Relaxed structures from a DFT study of Bi on Ga's site in Ga2O3 (R-3c)

They can include metastable forms and reference structures, such as a clean host or a free molecule. Learned potentials proposed many of the starting structures, and made any amorphous part.

A periodic cell (BiGa31O48, charge +2), relaxed in HSE06:
80
Lattice="-4.9855 -8.6352 0 -9.971 0 0 -4.9855 -2.8784 -8.9624" pbc="T T T"
Ga -14.954 -8.636 -8.668
Ga -10.008 -8.568 -8.722
Ga -7.515 -4.388 -8.723
Ga -12.383 -4.318 -8.722
O -8.967 -9.98 -7.856
O -9.216 -7.057 -7.856
O -11.472 -5.76 -7.857
O -14.123 -4.512 -7.855
O -9.218 -4.453 -7.856
O -6.814 -2.779 -7.855
O -13.983 -10.081 -7.846
O -16.69 -8.754 -7.845
O -11.71 -8.788 -7.835
O -14.188 -7.072 -7.844
O -6.471 -5.752 -7.838
O -11.724 -2.731 -7.836
Ga -12.438 -7.189 -7.028
Ga -7.494 -7.182 -7.028
Ga -9.973 -2.903 -7.027
Bi -4.984 -2.881 -7
Ga -17.337 -10.005 -6.407
Ga -12.578 -10.016 -6.406
Ga -14.948 -5.89 -6.407
Ga -9.969 -5.758 -6.428
O -15.666 -10.204 -5.59
O -10.788 -10.203 -5.573
O -13.244 -8.472 -5.589
O -8.24 -8.513 -5.605
O -15.955 -7.238 -5.589
O -10.951 -7.198 -5.61
O -13.216 -5.883 -5.605
O -8.23 -5.891 -5.612
O -5.713 -4.251 -5.576
O -10.726 -4.189 -5.611
O -8.451 -2.884 -5.604
O -13.408 -2.827 -5.573
Ga -9.961 -8.6 -4.762
Ga -12.435 -4.344 -4.763
Ga -7.51 -4.33 -4.763
Ga -14.955 -8.637 -4.733
Ga -12.461 -7.196 -4.181
Ga -7.476 -7.196 -4.182
Ga -9.969 -2.88 -4.181
Ga -4.982 -2.878 -4.02
O -11.48 -8.639 -3.368
O -6.494 -8.633 -3.35
O -9.208 -7.323 -3.364
O -11.707 -5.629 -3.363
O -6.718 -5.625 -3.367
O -8.99 -4.317 -3.365
O -3.994 -4.327 -3.364
O -11.707 -3.006 -3.367
O -6.731 -3.01 -3.362
O -4.224 -1.296 -3.361
O -14.195 -7.326 -3.349
O -9.216 -1.309 -3.349
Ga -4.986 -5.771 -2.551
Ga -7.487 -1.431 -2.551
Ga -2.476 -1.435 -2.55
Ga -9.969 -5.758 -2.55
Ga -14.954 -8.636 -1.942
Ga -9.961 -8.629 -1.947
Ga -12.459 -4.329 -1.947
Ga -7.486 -4.316 -1.947
O -13.223 -8.757 -1.093
O -8.229 -8.775 -1.129
O -10.71 -7.069 -1.128
O -5.747 -7.082 -1.092
O -13.45 -5.757 -1.127
O -8.466 -5.746 -1.127
O -10.731 -4.465 -1.127
O -5.742 -4.441 -1.142
O -3.255 -2.76 -1.142
O -8.229 -2.747 -1.128
O -10.936 -1.441 -1.092
O -5.954 -1.443 -1.141
Ga -12.43 -7.178 -0.343
Ga -7.509 -7.181 -0.343
Ga -9.968 -2.917 -0.342
Ga -4.984 -2.88 -0.299

A periodic cell (BiGa31O48, charge +1, net moment 1 μB), relaxed in HSE06:
80
Lattice="-4.9855 -8.6352 0 -9.971 0 0 -4.9855 -2.8784 -8.9624" pbc="T T T"
Ga -14.956 -8.635 -8.674
Ga -10.002 -8.552 -8.726
Ga -7.534 -4.386 -8.726
Ga -12.376 -4.332 -8.725
O -8.877 -9.85 -7.87
O -9.204 -7.036 -7.866
O -11.463 -5.78 -7.867
O -14.061 -4.655 -7.868
O -9.243 -4.45 -7.866
O -6.975 -2.762 -7.868
O -14.02 -10.063 -7.838
O -11.704 -8.786 -7.841
O -16.66 -8.73 -7.838
O -14.187 -7.109 -7.838
O -6.477 -5.744 -7.842
O -11.729 -2.736 -7.841
Bi -4.986 -2.878 -7.165
Ga -12.446 -7.2 -7.031
Ga -7.483 -7.179 -7.031
Ga -9.983 -2.891 -7.032
Ga -17.365 -10.009 -6.406
Ga -12.563 -10.035 -6.405
Ga -14.941 -5.863 -6.406
Ga -9.971 -5.757 -6.438
O -15.683 -10.202 -5.587
O -10.795 -10.189 -5.57
O -13.239 -8.485 -5.586
O -8.234 -8.495 -5.595
O -15.948 -7.224 -5.586
O -10.949 -7.199 -5.616
O -13.208 -5.897 -5.595
O -8.232 -5.885 -5.617
O -5.723 -4.258 -5.571
O -10.732 -4.191 -5.618
O -8.471 -2.884 -5.594
O -13.396 -2.827 -5.569
Ga -9.972 -8.618 -4.781
Ga -12.448 -4.326 -4.781
Ga -7.492 -4.328 -4.781
Ga -14.957 -8.636 -4.747
Ga -12.462 -7.19 -4.186
Ga -7.484 -7.197 -4.187
Ga -9.966 -2.882 -4.186
Ga -4.985 -2.878 -4.142
O -11.497 -8.632 -3.356
O -6.495 -8.632 -3.352
O -14.198 -7.326 -3.351
O -9.221 -7.319 -3.376
O -11.701 -5.621 -3.376
O -6.719 -5.639 -3.356
O -8.99 -4.326 -3.377
O -3.994 -4.312 -3.382
O -11.696 -2.997 -3.355
O -6.721 -3.017 -3.38
O -9.219 -1.307 -3.351
O -4.239 -1.302 -3.38
Ga -9.971 -5.757 -2.553
Ga -4.971 -5.756 -2.564
Ga -7.485 -1.451 -2.563
Ga -2.499 -1.427 -2.563
Ga -9.98 -8.627 -1.969
Ga -12.451 -4.314 -1.969
Ga -7.481 -4.33 -1.969
Ga -14.956 -8.635 -1.946
O -8.252 -8.775 -1.166
O -13.443 -5.737 -1.165
O -5.738 -4.443 -1.15
O -8.219 -2.763 -1.167
O -13.238 -8.757 -1.075
O -10.725 -7.065 -1.135
O -5.742 -7.09 -1.075
O -8.464 -5.757 -1.135
O -10.724 -4.454 -1.136
O -3.257 -2.753 -1.149
O -10.934 -1.429 -1.075
O -5.961 -1.445 -1.148
Ga -12.443 -7.159 -0.334
Ga -7.521 -7.198 -0.333
Ga -9.948 -2.915 -0.333
Ga -4.986 -2.879 -0.313

A periodic cell (BiGa31O48), relaxed in HSE06:
80
Lattice="-4.9855 -8.6352 0 -9.971 0 0 -4.9855 -2.8784 -8.9624" pbc="T T T"
Ga -14.956 -8.635 -8.674
Ga -9.989 -8.546 -8.713
Ga -7.545 -4.377 -8.713
Ga -12.378 -4.346 -8.712
O -8.814 -9.754 -7.874
O -9.193 -7.017 -7.865
O -11.453 -5.8 -7.867
O -14.012 -4.759 -7.873
O -9.265 -4.45 -7.866
O -7.087 -2.754 -7.873
O -14.056 -10.044 -7.824
O -11.697 -8.785 -7.84
O -16.627 -8.706 -7.825
O -14.184 -7.15 -7.825
O -6.481 -5.739 -7.841
O -11.732 -2.742 -7.84
Bi -4.985 -2.877 -7.299
Ga -12.452 -7.21 -7.03
Ga -7.471 -7.179 -7.03
Ga -9.988 -2.881 -7.03
Ga -12.548 -10.058 -6.41
Ga -17.392 -10.01 -6.409
Ga -14.929 -5.839 -6.41
Ga -9.971 -5.757 -6.44
O -15.699 -10.2 -5.579
O -10.801 -10.176 -5.559
O -13.231 -8.5 -5.578
O -8.228 -8.481 -5.58
O -15.938 -7.21 -5.577
O -10.945 -7.201 -5.614
O -13.199 -5.908 -5.58
O -8.233 -5.881 -5.615
O -5.731 -4.27 -5.559
O -10.735 -4.193 -5.615
O -8.486 -2.886 -5.579
O -13.38 -2.827 -5.556
Ga -14.956 -8.636 -4.758
Ga -9.979 -8.63 -4.787
Ga -12.455 -4.314 -4.787
Ga -7.479 -4.328 -4.787
Ga -12.462 -7.189 -4.184
Ga -7.486 -7.198 -4.185
Ga -9.965 -2.883 -4.185
Ga -4.985 -2.878 -4.221
O -9.229 -7.317 -3.378
O -11.694 -5.617 -3.378
O -8.989 -4.334 -3.38
O -3.992 -4.301 -3.387
O -6.712 -3.024 -3.386
O -4.249 -1.306 -3.386
O -11.509 -8.627 -3.339
O -6.494 -8.633 -3.349
O -14.198 -7.327 -3.347
O -6.718 -5.652 -3.339
O -11.685 -2.99 -3.338
O -9.219 -1.306 -3.347
Ga -4.959 -5.746 -2.565
Ga -7.483 -1.467 -2.563
Ga -2.513 -1.422 -2.564
Ga -9.971 -5.757 -2.549
Ga -9.994 -8.627 -1.977
Ga -12.443 -4.302 -1.977
Ga -7.475 -4.344 -1.977
Ga -14.957 -8.635 -1.944
O -8.268 -8.775 -1.19
O -13.434 -5.723 -1.19
O -8.211 -2.777 -1.192
O -13.247 -8.756 -1.057
O -10.737 -7.063 -1.136
O -5.738 -7.098 -1.058
O -8.46 -5.769 -1.136
O -10.716 -4.444 -1.137
O -5.733 -4.446 -1.147
O -3.256 -2.746 -1.145
O -10.93 -1.422 -1.06
O -5.968 -1.448 -1.144
Ga -7.53 -7.215 -0.314
Ga -12.454 -7.142 -0.314
Ga -9.929 -2.915 -0.314
Ga -4.985 -2.879 -0.314

A periodic cell (BiGa31O48, charge +2), relaxed in DD-RSH-CAM:
80
Lattice="-4.9855 -8.6352 0 -9.971 0 0 -4.9855 -2.8784 -8.9624" pbc="T T T"
Ga -14.954 -8.636 -8.673
Ga -10.007 -8.572 -8.725
Ga -7.513 -4.385 -8.726
Ga -12.386 -4.317 -8.726
O -8.974 -9.989 -7.859
O -9.218 -7.058 -7.855
O -11.471 -5.757 -7.857
O -14.127 -4.501 -7.858
O -9.216 -4.454 -7.856
O -6.803 -2.78 -7.858
O -13.982 -10.08 -7.844
O -16.689 -8.755 -7.843
O -11.712 -8.784 -7.837
O -14.19 -7.071 -7.843
O -6.473 -5.756 -7.84
O -11.719 -2.731 -7.838
Ga -12.438 -7.186 -7.023
Ga -7.497 -7.183 -7.023
Ga -9.971 -2.905 -7.023
Bi -4.984 -2.88 -6.999
Ga -17.334 -10.004 -6.415
Ga -12.581 -10.014 -6.414
Ga -14.949 -5.893 -6.414
Ga -9.969 -5.758 -6.432
O -15.667 -10.205 -5.588
O -10.786 -10.202 -5.579
O -13.243 -8.474 -5.588
O -8.24 -8.514 -5.606
O -15.954 -7.237 -5.588
O -10.952 -7.197 -5.61
O -13.218 -5.882 -5.605
O -8.23 -5.892 -5.611
O -10.725 -4.19 -5.611
O -5.715 -4.249 -5.583
O -8.449 -2.884 -5.604
O -13.408 -2.829 -5.579
Ga -9.96 -8.598 -4.756
Ga -12.433 -4.346 -4.757
Ga -7.513 -4.331 -4.757
Ga -14.955 -8.637 -4.729
Ga -12.462 -7.198 -4.187
Ga -7.474 -7.196 -4.187
Ga -9.969 -2.879 -4.186
Ga -4.982 -2.877 -4.007
O -11.479 -8.638 -3.368
O -6.494 -8.633 -3.351
O -14.195 -7.326 -3.35
O -9.208 -7.324 -3.365
O -11.707 -5.629 -3.364
O -6.719 -5.623 -3.367
O -8.99 -4.316 -3.365
O -3.995 -4.327 -3.36
O -11.707 -3.008 -3.367
O -6.73 -3.009 -3.359
O -9.216 -1.309 -3.35
O -4.223 -1.297 -3.358
Ga -9.969 -5.758 -2.545
Ga -4.986 -5.773 -2.546
Ga -7.488 -1.43 -2.546
Ga -2.474 -1.435 -2.546
Ga -14.954 -8.636 -1.944
Ga -9.962 -8.63 -1.948
Ga -12.459 -4.329 -1.948
Ga -7.486 -4.317 -1.949
O -13.22 -8.757 -1.099
O -8.229 -8.774 -1.128
O -10.711 -7.068 -1.128
O -5.749 -7.078 -1.098
O -13.449 -5.758 -1.127
O -8.466 -5.747 -1.127
O -10.73 -4.465 -1.128
O -5.742 -4.443 -1.138
O -3.254 -2.759 -1.138
O -8.23 -2.748 -1.128
O -10.938 -1.445 -1.098
O -5.955 -1.443 -1.137
Ga -12.431 -7.179 -0.338
Ga -7.508 -7.181 -0.338
Ga -9.968 -2.917 -0.338
Ga -4.984 -2.881 -0.291

A periodic cell (BiGa31O48, charge +1, net moment 1 μB), relaxed in DD-RSH-CAM:
80
Lattice="-4.9855 -8.6352 0 -9.971 0 0 -4.9855 -2.8784 -8.9624" pbc="T T T"
Ga -14.956 -8.635 -8.676
Ga -10 -8.553 -8.729
Ga -7.534 -4.385 -8.73
Ga -12.378 -4.332 -8.729
O -8.879 -9.856 -7.873
O -9.206 -7.036 -7.865
O -11.463 -5.779 -7.867
O -14.065 -4.65 -7.871
O -9.242 -4.451 -7.866
O -6.968 -2.76 -7.872
O -14.018 -10.063 -7.838
O -11.705 -8.784 -7.841
O -16.661 -8.731 -7.838
O -14.188 -7.107 -7.838
O -6.478 -5.745 -7.843
O -11.727 -2.737 -7.842
Bi -4.986 -2.878 -7.153
Ga -12.446 -7.199 -7.027
Ga -7.484 -7.179 -7.027
Ga -9.982 -2.892 -7.027
Ga -17.364 -10.008 -6.412
Ga -12.564 -10.034 -6.411
Ga -14.942 -5.864 -6.412
Ga -9.971 -5.757 -6.442
O -15.684 -10.201 -5.587
O -10.792 -10.189 -5.573
O -13.239 -8.486 -5.586
O -8.232 -8.495 -5.595
O -15.947 -7.223 -5.586
O -10.95 -7.199 -5.615
O -13.21 -5.898 -5.595
O -8.232 -5.886 -5.616
O -5.724 -4.255 -5.575
O -10.732 -4.191 -5.617
O -8.472 -2.883 -5.594
O -13.398 -2.83 -5.573
Ga -9.971 -8.616 -4.776
Ga -12.447 -4.328 -4.776
Ga -7.494 -4.328 -4.776
Ga -14.957 -8.636 -4.743
Ga -12.463 -7.191 -4.19
Ga -7.483 -7.197 -4.19
Ga -9.967 -2.881 -4.19
Ga -4.985 -2.877 -4.143
O -11.496 -8.633 -3.357
O -6.495 -8.633 -3.353
O -14.199 -7.326 -3.351
O -9.221 -7.32 -3.375
O -11.701 -5.621 -3.375
O -6.719 -5.638 -3.356
O -8.99 -4.326 -3.377
O -3.994 -4.31 -3.381
O -11.697 -2.997 -3.356
O -6.72 -3.018 -3.38
O -9.218 -1.306 -3.351
O -4.24 -1.302 -3.379
Ga -4.97 -5.755 -2.56
Ga -7.485 -1.452 -2.559
Ga -2.5 -1.427 -2.559
Ga -9.971 -5.757 -2.549
Ga -9.981 -8.628 -1.972
Ga -12.451 -4.314 -1.972
Ga -7.481 -4.331 -1.972
Ga -14.956 -8.636 -1.95
O -8.252 -8.776 -1.166
O -13.442 -5.737 -1.165
O -8.219 -2.764 -1.166
O -13.236 -8.757 -1.077
O -10.725 -7.064 -1.135
O -5.742 -7.089 -1.076
O -8.464 -5.758 -1.134
O -10.723 -4.455 -1.135
O -5.738 -4.444 -1.148
O -3.256 -2.752 -1.147
O -10.935 -1.43 -1.077
O -5.963 -1.446 -1.146
Ga -12.443 -7.159 -0.33
Ga -7.521 -7.198 -0.33
Ga -9.949 -2.916 -0.33
Ga -4.985 -2.879 -0.307

A periodic cell (BiGa31O48), relaxed in DD-RSH-CAM:
80
Lattice="-4.9855 -8.6352 0 -9.971 0 0 -4.9855 -2.8784 -8.9624" pbc="T T T"
Ga -14.956 -8.635 -8.674
Ga -9.985 -8.547 -8.717
Ga -7.546 -4.373 -8.717
Ga -12.381 -4.348 -8.716
O -8.812 -9.761 -7.882
O -9.195 -7.017 -7.864
O -11.452 -5.798 -7.866
O -14.018 -4.758 -7.881
O -9.264 -4.451 -7.865
O -7.082 -2.748 -7.881
O -14.055 -10.046 -7.826
O -11.697 -8.783 -7.84
O -16.628 -8.705 -7.826
O -14.183 -7.149 -7.826
O -6.482 -5.739 -7.842
O -11.731 -2.743 -7.84
Bi -4.985 -2.878 -7.282
Ga -12.451 -7.21 -7.027
Ga -7.472 -7.178 -7.027
Ga -9.989 -2.881 -7.027
Ga -12.551 -10.057 -6.415
Ga -17.39 -10.008 -6.415
Ga -14.929 -5.841 -6.416
Ga -9.971 -5.757 -6.444
O -15.699 -10.199 -5.58
O -10.802 -10.175 -5.556
O -13.232 -8.501 -5.579
O -8.227 -8.481 -5.581
O -15.938 -7.21 -5.579
O -10.946 -7.2 -5.613
O -13.2 -5.91 -5.581
O -8.233 -5.882 -5.613
O -5.732 -4.272 -5.556
O -10.735 -4.193 -5.614
O -8.487 -2.886 -5.58
O -13.378 -2.828 -5.553
Ga -14.956 -8.636 -4.755
Ga -9.978 -8.628 -4.781
Ga -12.453 -4.316 -4.782
Ga -7.481 -4.329 -4.781
Ga -12.463 -7.189 -4.188
Ga -7.484 -7.199 -4.189
Ga -9.965 -2.882 -4.189
Ga -4.985 -2.878 -4.218
O -9.228 -7.317 -3.378
O -11.695 -5.617 -3.378
O -8.989 -4.334 -3.379
O -3.99 -4.301 -3.387
O -6.713 -3.026 -3.386
O -4.25 -1.304 -3.386
O -11.508 -8.628 -3.338
O -6.494 -8.634 -3.35
O -14.2 -7.327 -3.348
O -6.718 -5.651 -3.338
O -11.685 -2.99 -3.337
O -9.218 -1.305 -3.348
Ga -4.957 -5.745 -2.561
Ga -7.482 -1.469 -2.56
Ga -2.515 -1.421 -2.56
Ga -9.971 -5.757 -2.545
Ga -9.996 -8.627 -1.979
Ga -12.443 -4.301 -1.98
Ga -7.474 -4.345 -1.98
Ga -14.957 -8.635 -1.947
O -8.27 -8.776 -1.191
O -13.433 -5.721 -1.191
O -8.21 -2.779 -1.193
O -13.246 -8.758 -1.059
O -10.737 -7.061 -1.135
O -5.737 -7.097 -1.06
O -8.462 -5.769 -1.135
O -10.714 -4.446 -1.136
O -5.731 -4.449 -1.144
O -3.255 -2.744 -1.142
O -10.932 -1.422 -1.062
O -5.97 -1.449 -1.141
Ga -7.531 -7.215 -0.313
Ga -12.453 -7.142 -0.312
Ga -9.929 -2.915 -0.313
Ga -4.985 -2.879 -0.307
